Relaxed structures: LaPtSb

One point defect at a time was put into LaPtSb: Sb vacancy; La vacancy; La interstitial. The perfect cell has 24 atoms. Its lattice was held, and the atoms relaxed.

LaPtSb (P63mc), relaxed in PBEsol (our DFT code):
{"group": "P6_3mc", "cell": {"a": 4.557, "c": 8.167}, "sites": [["La", "2a", 0, 0, 0.4999], ["Pt", "2b", "1/3", "2/3", 0.2162], ["Sb", "2b", "1/3", "2/3", 0.7614]]}

LaPtSb (P63mc), relaxed in OFR2 (VASP):
{"group": "P6_3mc", "cell": {"a": 4.552, "c": 8.272}, "sites": [["La", "2a", 0, 0, 0.0001], ["Pt", "2b", "1/3", "2/3", 0.7817], ["Sb", "2b", "1/3", "2/3", 0.2406]]}

A neutral Sb vacancy in LaPtSb (P63mc), 24-atom cell, relaxed in PBEsol (our DFT code):
{"group": "P3m1", "cell": {"a": 9.114, "c": 8.167}, "sites": [["La", "1b", "1/3", "2/3", 0.0016], ["La", "1b", "1/3", "2/3", 0.5054], ["La", "3d", 0.3187, 0.1593, 0.9918], ["La", "3d", 0.3303, 0.1651, 0.5037], ["Pt", "1a", 0, 0, 0.2232], ["Pt", "1c", "2/3", "1/3", 0.7195], ["Pt", "3d", 0.1685, 0.337, 0.72], ["Pt", "3d", 0.5001, 0.0002, 0.2107], ["Sb", "1c", "2/3", "1/3", 0.2576], ["Sb", "3d", 0.1676, 0.3351, 0.2608], ["Sb", "3d", 0.5026, 0.0051, 0.7633]]}

A neutral Sb vacancy in LaPtSb (P63mc), 24-atom cell, relaxed in r2SCAN (VASP):
{"group": "P3m1", "cell": {"a": 9.149, "c": 8.435}, "sites": [["La", "1a", 0, 0, 0.4983], ["La", "1a", 0, 0, 0.9965], ["La", "3d", 0.502, 0.0041, 0.4957], ["La", "3d", 0.5052, 0.0103, 0.0099], ["Pt", "1b", "1/3", "2/3", 0.2731], ["Pt", "1c", "2/3", "1/3", 0.7827], ["Pt", "3d", 0.1661, 0.3322, 0.7793], ["Pt", "3d", 0.3322, 0.1661, 0.2754], ["Sb", "1b", "1/3", "2/3", 0.7458], ["Sb", "3d", 0.1685, 0.3371, 0.2439], ["Sb", "3d", 0.334, 0.167, 0.7441]]}

A neutral La vacancy in LaPtSb (P63mc), 24-atom cell, relaxed in PBEsol (our DFT code):
{"group": "P3m1", "cell": {"a": 9.114, "c": 8.167}, "sites": [["La", "1a", 0, 0, 0.4992], ["La", "3d", 0.009, 0.5045, 0.4984], ["La", "3d", 0.5042, 0.0083, 0.9967], ["Pt", "1b", "1/3", "2/3", 0.7257], ["Pt", "1c", "2/3", "1/3", 0.2346], ["Pt", "3d", 0.1692, 0.3384, 0.2112], ["Pt", "3d", 0.3361, 0.1681, 0.7092], ["Sb", "1b", "1/3", "2/3", 0.2529], ["Sb", "1c", "2/3", "1/3", 0.751], ["Sb", "3d", 0.1605, 0.3211, 0.7794], ["Sb", "3d", 0.327, 0.1635, 0.2574]]}

A neutral La interstitial in LaPtSb (P63mc), 24-atom cell, relaxed in PBEsol (our DFT code):
25
Lattice="0 0 8.1671 9.1139 0 0 -4.557 7.8929 0" pbc="T T T"
La 0.026 7.878 0.146
Pt 0.025 2.616 1.045
Pt 4.583 2.591 1.931
Sb 4.583 5.247 1.856
Pt -2.231 6.575 1.931
Pt 2.283 6.575 1.931
Sb 2.26 1.326 2.093
Sb 6.906 1.326 2.094
Sb 0.026 5.195 2.094
La 0.027 2.616 3.828
La 2.647 4.129 4.107
La 6.52 4.129 4.107
La 4.583 7.483 4.107
La 0.026 7.878 4.083
Pt 2.209 1.356 5.866
Pt 6.957 1.356 5.865
Pt 0.026 5.137 5.865
Pt 4.583 5.247 6.008
Sb 4.583 2.494 6.238
Sb -2.147 6.623 6.238
Sb 2.199 6.623 6.238
Sb 0.026 2.616 6.674
La 2.447 4.014 8.116
La 6.719 4.014 8.116
La 4.583 7.714 8.116

A neutral La interstitial in LaPtSb (P63mc), 24-atom cell, relaxed in OFR2 (VASP):
25
Lattice="0 0 8.2718 9.1047 0 0 -4.5523 7.8849 0" pbc="T T T"
La 0.027 7.869 0.135
Pt 0.026 2.613 1.009
Sb 4.577 5.242 1.913
Pt 4.578 2.585 1.988
Pt -2.226 6.571 1.988
Pt 2.275 6.571 1.989
Sb 2.252 1.328 2.099
Sb 6.904 1.329 2.098
Sb 0.025 5.183 2.098
La 0.025 2.614 3.841
La 0.029 7.868 4.114
La 2.64 4.122 4.182
La 6.514 4.124 4.181
La 4.579 7.48 4.182
Pt 2.206 1.355 5.944
Pt 6.948 1.353 5.946
Pt 0.026 5.133 5.946
Pt 4.578 5.242 6.067
Sb 4.578 2.491 6.318
Sb -2.144 6.617 6.318
Sb 2.197 6.616 6.32
Sb 0.026 2.613 6.727
La 2.453 4.012 8.23
La 6.706 4.013 8.228
La 4.581 7.697 8.23

A neutral La interstitial in LaPtSb (P63mc), 24-atom cell, relaxed in r2SCAN (VASP):
25
Lattice="0 0 8.4352 9.149 0 0 -4.5745 7.9233 0" pbc="T T T"
La 0.027 7.908 0.138
Pt 0.025 2.626 0.993
Pt 4.601 2.595 2.036
Sb 4.6 5.267 1.973
Pt -2.235 6.603 2.036
Pt 2.287 6.603 2.037
Sb 2.261 1.336 2.123
Sb 6.94 1.336 2.125
Sb 0.026 5.207 2.125
La 0.027 2.625 3.895
La 0.025 7.909 4.187
La 2.657 4.144 4.28
La 6.546 4.144 4.28
La 4.602 7.512 4.28
Pt 2.219 1.36 6.072
Pt 6.982 1.36 6.072
Pt 0.026 5.158 6.072
Pt 4.601 5.267 6.192
Sb 4.601 2.502 6.439
Sb -2.154 6.65 6.439
Sb 2.206 6.65 6.437
Sb 0.026 2.626 6.838
La 2.466 4.037 8.397
La 6.733 4.036 8.398
La 4.599 7.73 8.397
